Relaxed structures: WSi2

One point defect at a time was put into WSi2: Si vacancy; W vacancy; B interstitial. The perfect cell has 27 atoms. Its lattice was held, and the atoms relaxed.

A neutral B interstitial in WSi2 (I4/mmm), 27-atom cell, relaxed in PBEsol (VASP):
{"group": "I-4m2", "cell": {"a": 9.612, "c": 7.82}, "sites": [["B", "2b", 0, 0, 0.5], ["Si", "4f", 0, 0.5, 0.582], ["Si", "8i", 0, 0.1666, 0.9179], ["Si", "8i", 0, 0.1924, 0.5856], ["Si", "16j", 0.1645, 0.3303, 0.0863], ["W", "2c", 0, 0.5, 0.25], ["W", "8h", 0.1665, 0.3335, 0.75], ["W", "8i", 0, 0.1653, 0.254]]}
